Relaxed structures: AuSn2

In AuSn2, one Sn atom in 16 was replaced by Al or Bi. All runs used one cell of 24 atoms, in which the atoms and the lattice relaxed.

AuSn2 (C2/c), relaxed in r2SCAN:
{"group": "C2/c", "cell": {"a": 8.127, "b": 8.111, "c": 5.298, "beta": 125.18}, "sites": [["Au", "4e", 0, 0.0973, 0.75], ["Sn", "8f", 0.174, 0.3673, 0.6327]]}

AuSn2 (C2/c), relaxed in PBEsol:
{"group": "C2/c", "cell": {"a": 8.003, "b": 8.1, "c": 5.201, "beta": 124.58}, "sites": [["Au", "4e", 0, 0.0871, 0.75], ["Sn", "8f", 0.1691, 0.3636, 0.6338]]}

AuSn2 (C2/c), relaxed in r2SCAN+D3(BJ)-ATM:
{"group": "C2/c", "cell": {"a": 8.08, "b": 8.077, "c": 5.264, "beta": 125.11}, "sites": [["Au", "4e", 0, 0.0964, 0.75], ["Sn", "8f", 0.173, 0.3672, 0.6313]]}

AuSn2 (C2/c), relaxed in HSE06:
{"group": "C2/c", "cell": {"a": 8.002, "b": 8.235, "c": 5.211, "beta": 124.17}, "sites": [["Au", "4e", 0, 0.0902, 0.75], ["Sn", "8f", 0.1704, 0.3649, 0.6342]]}

Al substituting for Sn in AuSn2 (C2/c), 1 in 16, relaxed in r2SCAN:
24
Lattice="-8.0579 0.0065 -0.1257 -1.8918 0.0064 -8.676 -3.0777 -8.0852 4.2802" pbc="T T T"
Al -4.928 -0.995 -8.044
Sn -8.409 -1.093 -7.221
Sn -10.481 -2.975 -6.087
Au -4.205 -0.791 -5.556
Au -8.23 -4.816 -5.509
Sn -5.944 -2.96 -5.013
Sn -8.014 -1.073 -3.897
Sn -3.96 -5.208 -3.834
Au -9.779 -3.254 -3.387
Au -5.831 -7.345 -3.313
Sn -7.535 -5.074 -2.802
Sn -3.491 -1.067 -2.813
Sn -9.528 -7.03 -1.716
Sn -5.517 -2.972 -1.699
Au -7.281 -0.784 -1.219
Au -3.264 -4.849 -1.146
Sn -9.208 -2.81 -0.685
Sn -5.036 -7.008 -0.63
Sn -7.09 -5.072 0.485
Au -4.618 -3.111 0.935
Au -8.814 -7.288 0.974
Sn -2.538 -5.141 1.559
Sn -4.623 -7.03 2.701
Sn -8.006 -7.12 3.661

Al substituting for Sn in AuSn2 (C2/c), 1 in 16, relaxed in PBEsol:
24
Lattice="-7.8315 0.0032 -0.2041 -1.9241 -0.0122 -8.6134 -2.9515 -8.1657 4.193" pbc="T T T"
Al -4.914 -1.056 -7.979
Sn -8.208 -1.125 -7.234
Sn -10.298 -2.985 -6.117
Au -8.037 -4.801 -5.587
Au -4.163 -0.743 -5.497
Sn -5.788 -3.001 -5.007
Sn -7.864 -1.118 -3.922
Sn -3.926 -5.292 -3.843
Au -9.529 -3.385 -3.457
Au -5.705 -7.529 -3.389
Sn -7.291 -5.18 -2.905
Sn -3.372 -1.128 -2.799
Sn -9.331 -7.078 -1.817
Sn -5.442 -2.984 -1.707
Au -7.087 -0.712 -1.27
Au -3.194 -4.835 -1.179
Sn -8.918 -2.84 -0.775
Sn -4.88 -7.072 -0.722
Sn -6.915 -5.124 0.384
Au -8.541 -7.437 0.84
Au -4.49 -3.218 0.904
Sn -2.399 -5.214 1.488
Sn -4.495 -7.084 2.589
Sn -7.701 -7.152 3.506

Al substituting for Sn in AuSn2 (C2/c), 1 in 16, relaxed in r2SCAN+D3(BJ)-ATM:
24
Lattice="-8.0203 0.0053 -0.124 -1.8819 0.0089 -8.63 -3.0651 -8.0439 4.2607" pbc="T T T"
Al -4.911 -0.993 -8.006
Sn -8.369 -1.084 -7.175
Sn -10.438 -2.955 -6.061
Au -8.188 -4.782 -5.482
Au -4.189 -0.78 -5.521
Sn -5.911 -2.945 -4.975
Sn -7.977 -1.069 -3.88
Sn -3.945 -5.18 -3.815
Au -9.732 -3.245 -3.371
Au -5.802 -7.315 -3.294
Sn -7.494 -5.053 -2.783
Sn -3.468 -1.064 -2.783
Sn -9.489 -6.99 -1.713
Sn -5.494 -2.953 -1.69
Au -7.246 -0.771 -1.211
Au -3.25 -4.819 -1.134
Sn -9.16 -2.797 -0.676
Sn -5.014 -6.972 -0.617
Sn -7.06 -5.039 0.473
Au -4.606 -3.108 0.938
Au -8.771 -7.255 0.967
Sn -2.523 -5.119 1.56
Sn -4.604 -6.993 2.682
Sn -7.965 -7.079 3.647

Al substituting for Sn in AuSn2 (C2/c), 1 in 16, relaxed in HSE06:
24
Lattice="-7.8265 0.004 -0.2482 -1.9692 0.0002 -8.6911 -2.9259 -8.3031 4.2212" pbc="T T T"
Al -4.948 -1.039 -8.065
Sn -8.235 -1.132 -7.347
Sn -10.314 -3.033 -6.218
Au -8.067 -4.894 -5.657
Au -4.185 -0.766 -5.574
Sn -5.814 -3.051 -5.091
Sn -7.875 -1.117 -3.989
Sn -3.935 -5.362 -3.884
Au -9.545 -3.405 -3.532
Au -5.723 -7.608 -3.427
Sn -7.316 -5.226 -2.951
Sn -3.393 -1.127 -2.862
Sn -9.318 -7.204 -1.861
Sn -5.433 -3.043 -1.745
Au -7.088 -0.751 -1.316
Au -3.194 -4.938 -1.2
Sn -8.938 -2.892 -0.83
Sn -4.877 -7.198 -0.745
Sn -6.901 -5.209 0.37
Au -8.532 -7.54 0.818
Au -4.467 -3.25 0.879
Sn -2.401 -5.296 1.492
Sn -4.478 -7.217 2.613
Sn -7.684 -7.29 3.503

Bi substituting for Sn in AuSn2 (C2/c), 1 in 16, relaxed in r2SCAN:
24
Lattice="-8.1653 -0.0287 0.004 -1.7793 0.0943 -8.7713 -3.224 -8.1465 4.4821" pbc="T T T"
Bi -4.83 -0.959 -8.145
Sn -8.464 -1.02 -7.093
Sn -10.565 -2.899 -5.976
Au -8.295 -4.825 -5.392
Au -4.216 -0.79 -5.318
Sn -6.038 -2.984 -4.926
Sn -3.95 -4.991 -3.704
Sn -8.018 -1.01 -3.743
Au -5.711 -7.203 -3.323
Au -9.821 -3.218 -3.305
Sn -7.561 -5.145 -2.719
Sn -3.472 -1.097 -2.692
Sn -9.708 -6.99 -1.569
Sn -5.61 -2.961 -1.568
Au -3.337 -4.847 -0.966
Au -7.401 -0.836 -1.002
Sn -5.142 -7.079 -0.569
Sn -9.157 -3.093 -0.574
Sn -7.137 -5.152 0.653
Au -8.976 -7.315 1.094
Au -4.93 -3.313 1.127
Sn -2.592 -5.142 1.696
Sn -4.703 -7.046 2.778
Sn -8.388 -7.054 3.81

Bi substituting for Sn in AuSn2 (C2/c), 1 in 16, relaxed in PBEsol:
24
Lattice="-8.0504 -0.0005 -0.1465 -1.9158 0.0099 -8.6429 -3.0682 -8.0947 4.2569" pbc="T T T"
Sn -8.436 -1.087 -7.18
Sn -10.546 -2.929 -6.068
Au -8.244 -4.749 -5.511
Au -4.202 -0.691 -5.424
Sn -10.02 -6.922 -5.087
Sn -5.946 -2.932 -5
Sn -8.056 -1.093 -3.863
Sn -4.048 -5.097 -3.772
Au -9.767 -3.335 -3.407
Au -5.713 -7.356 -3.325
Sn -7.461 -5.158 -2.864
Sn -3.432 -1.111 -2.805
Sn -9.607 -6.97 -1.744
Sn -5.567 -2.939 -1.676
Au -7.285 -0.706 -1.197
Au -3.25 -4.727 -1.112
Sn -4.948 -6.989 -0.662
Sn -8.939 -2.997 -0.748
Sn -7.091 -5.197 0.468
Bi -3.08 -1.111 0.487
Au -8.837 -7.402 0.907
Au -4.858 -3.402 0.998
Sn -2.479 -5.139 1.539
Sn -4.6 -6.985 2.654

Bi substituting for Sn in AuSn2 (C2/c), 1 in 16, relaxed in r2SCAN+D3(BJ)-ATM:
24
Lattice="-8.1105 -0.0199 -0.0357 -1.8099 0.0628 -8.7108 -3.172 -8.1081 4.4006" pbc="T T T"
Bi -4.85 -0.998 -8.128
Sn -8.437 -1.032 -7.093
Sn -10.52 -2.911 -5.992
Au -8.254 -4.812 -5.413
Au -4.201 -0.782 -5.329
Sn -6.005 -2.977 -4.925
Sn -8 -1.025 -3.774
Sn -3.955 -5.001 -3.725
Au -5.693 -7.214 -3.321
Au -9.78 -3.228 -3.325
Sn -7.518 -5.132 -2.747
Sn -3.46 -1.09 -2.708
Sn -9.645 -6.979 -1.621
Sn -5.576 -2.96 -1.602
Au -7.343 -0.812 -1.057
Au -3.3 -4.816 -1.01
Sn -5.081 -7.043 -0.594
Sn -9.074 -3.068 -0.616
Sn -7.099 -5.144 0.593
Au -8.915 -7.305 1.04
Au -4.899 -3.314 1.088
Sn -2.561 -5.117 1.649
Sn -4.654 -7.018 2.723
Sn -8.292 -7.005 3.736

Bi substituting for Sn in AuSn2 (C2/c), 1 in 16, relaxed in HSE06:
24
Lattice="-8.0875 -0.0003 -0.155 -1.9331 0.0083 -8.6918 -3.0776 -8.1974 4.2749" pbc="T T T"
Sn -8.496 -1.085 -7.222
Sn -10.592 -2.976 -6.113
Au -8.283 -4.835 -5.546
Au -4.234 -0.733 -5.455
Sn -10.084 -7.015 -5.134
Sn -5.993 -2.99 -5.028
Sn -8.083 -1.093 -3.891
Sn -4.062 -5.153 -3.797
Au -5.744 -7.427 -3.358
Au -9.809 -3.353 -3.437
Sn -7.503 -5.216 -2.885
Sn -3.457 -1.123 -2.824
Sn -9.647 -7.067 -1.77
Sn -5.587 -2.988 -1.693
Au -7.318 -0.741 -1.207
Au -3.267 -4.814 -1.118
Sn -8.995 -3.046 -0.754
Sn -4.984 -7.091 -0.675
Sn -7.102 -5.25 0.465
Bi -3.081 -1.112 0.486
Au -8.873 -7.468 0.892
Au -4.879 -3.413 0.997
Sn -2.495 -5.195 1.547
Sn -4.61 -7.088 2.655
